Relaxed structures: AlAs

One point defect at a time was put into AlAs: Al-on-As antisite; As interstitial; O interstitial. The perfect cell has 32 atoms. Its lattice was held, and the atoms relaxed.

A neutral Al-on-As antisite in AlAs (F-43m), 32-atom cell, spin-polarized, relaxed in r2SCAN (VASP):
{"group": "I-43m", "cell": {"a": 11.354}, "sites": [["Al", "2a", 0, 0, 0], ["Al", "8c", 0.1304, 0.1304, 0.1304], ["Al", "24g", 0.1241, 0.1241, 0.625], ["As", "6b", 0, 0, 0.5], ["As", "24g", 0.0006, 0.2518, 0.7482]]}

A neutral As interstitial in AlAs (F-43m), 32-atom cell, spin-polarized, relaxed in r2SCAN (VASP):
{"group": "Fmm2", "cell": {"a": 16.057, "b": 16.057, "c": 11.354}, "sites": [["Al", "8c", 0, 0.1261, 0.129], ["Al", "8c", 0, 0.1268, 0.619], ["Al", "8d", 0.1193, 0, 0.379], ["Al", "8d", 0.1433, 0, 0.8966], ["Al", "16e", 0.1261, 0.2477, 0.8726], ["Al", "16e", 0.249, 0.125, 0.6285], ["As", "4a", 0, 0, 0.2501], ["As", "8b", 0.25, 0.25, 0.2498], ["As", "8c", 0, 0.2471, 0.7511], ["As", "8d", 0.0736, 0, 0.7141], ["As", "8d", 0.2395, 0, 0.2543], ["As", "16e", 0.1258, 0.1277, 0.0063], ["As", "16e", 0.1262, 0.1285, 0.4961]]}

A neutral As interstitial in AlAs (F-43m), 32-atom cell, spin-polarized, relaxed in PBEsol (VASP):
33
Lattice="0 8.0353 -5.6818 -8.0353 0 -5.6818 -8.0353 0 5.6818" pbc="T T T"
Al -8.036 6.071 -9.88
As -10.066 6.09 -8.481
As -6.005 6.09 -8.481
Al -9.948 4.018 -7.163
Al -6.122 4.018 -7.163
Al -14.037 7.99 -7.073
Al -2.034 7.99 -7.073
As -11.897 4.018 -5.751
As -4.173 4.018 -5.751
As -8.035 4.018 -5.686
Al -8.035 1.987 -4.317
Al -12.074 6.012 -4.305
Al -8.035 6.049 -4.317
Al -3.997 6.012 -4.305
As -10.055 1.966 -2.92
As -6.016 1.966 -2.92
As -10.055 6.069 -2.92
As -6.016 6.069 -2.92
As -14.041 1.946 -2.799
As -2.03 1.946 -2.799
Al -10.295 4.018 -1.66
Al -5.775 4.018 -1.66
Al -10.069 0.046 -1.391
Al -6.002 0.046 -1.391
As -12.053 0 0.015
As -8.035 0.044 -0.026
As -4.018 0 0.015
As -8.035 7.991 -0.026
As -9.249 4.018 0.478
As -6.82 4.018 0.478
Al -12.032 2.023 1.377
Al -4.039 2.023 1.377
Al -8.036 1.964 1.483

A neutral O interstitial in AlAs (F-43m), 32-atom cell, relaxed in r2SCAN (VASP):
33
Lattice="0 8.0284 -5.6769 -8.0284 0 -5.6769 -8.0284 0 5.6769" pbc="T T T"
Al -8.007 6.163 -9.737
As -10.076 6.032 -8.431
As -5.982 6.048 -8.413
Al -13.998 7.983 -7.054
Al -2.026 7.998 -7.063
Al -10.134 4.014 -7.02
Al -6.049 4.014 -7.025
As -8.09 4.014 -5.644
As -12.018 8.007 -5.623
Al -8.021 1.975 -4.267
Al -3.969 5.985 -4.308
Al -8.021 6.054 -4.267
Al -12.055 2.03 -4.22
Al -12.055 5.998 -4.22
As -5.97 1.956 -2.916
As -5.97 6.072 -2.916
As -10.018 2.004 -2.839
As -2.048 1.996 -2.754
As -10.018 6.024 -2.839
As -14.01 1.98 -2.736
Al -6.118 4.014 -1.649
Al -9.763 4.014 -1.453
Al -10.055 0.03 -1.386
Al -5.969 0.046 -1.377
O -7.843 4.014 -1.226
As -11.985 4.014 -0.098
As -8.017 0.04 -0.007
As -4.211 4.014 -0.002
As -8.017 7.989 -0.007
As -3.99 0.021 0.054
As -8.455 4.014 0.594
Al -11.998 2.043 1.369
Al -8.007 1.866 1.616

A neutral O interstitial in AlAs (F-43m), 32-atom cell, relaxed in PBEsol (VASP):
33
Lattice="0 8.0353 -5.6818 -8.0353 0 -5.6818 -8.0353 0 5.6818" pbc="T T T"
Al -8.006 6.176 -9.739
As -10.085 6.033 -8.438
As -5.979 6.054 -8.412
Al -14.002 7.984 -7.059
Al -2.033 8.006 -7.072
Al -10.152 4.018 -7.021
Al -6.066 4.018 -7.026
As -8.106 4.018 -5.644
As -12.027 8.014 -5.62
Al -8.024 1.97 -4.274
Al -3.964 5.978 -4.32
Al -8.024 6.066 -4.274
Al -12.065 2.037 -4.223
Al -12.065 5.999 -4.223
As -5.969 1.959 -2.924
As -5.969 6.076 -2.924
As -10.025 2.004 -2.846
As -2.049 2.002 -2.756
As -10.025 6.032 -2.846
As -14.015 1.981 -2.731
Al -6.135 4.018 -1.647
Al -9.767 4.018 -1.466
Al -10.068 0.03 -1.39
Al -5.967 0.051 -1.377
O -7.865 4.018 -1.217
As -11.984 4.018 -0.123
As -8.023 0.042 -0.016
As -4.227 4.018 -0.005
As -8.023 7.993 -0.016
As -3.991 0.021 0.062
As -8.492 4.018 0.623
Al -11.999 2.057 1.362
Al -8.006 1.859 1.625
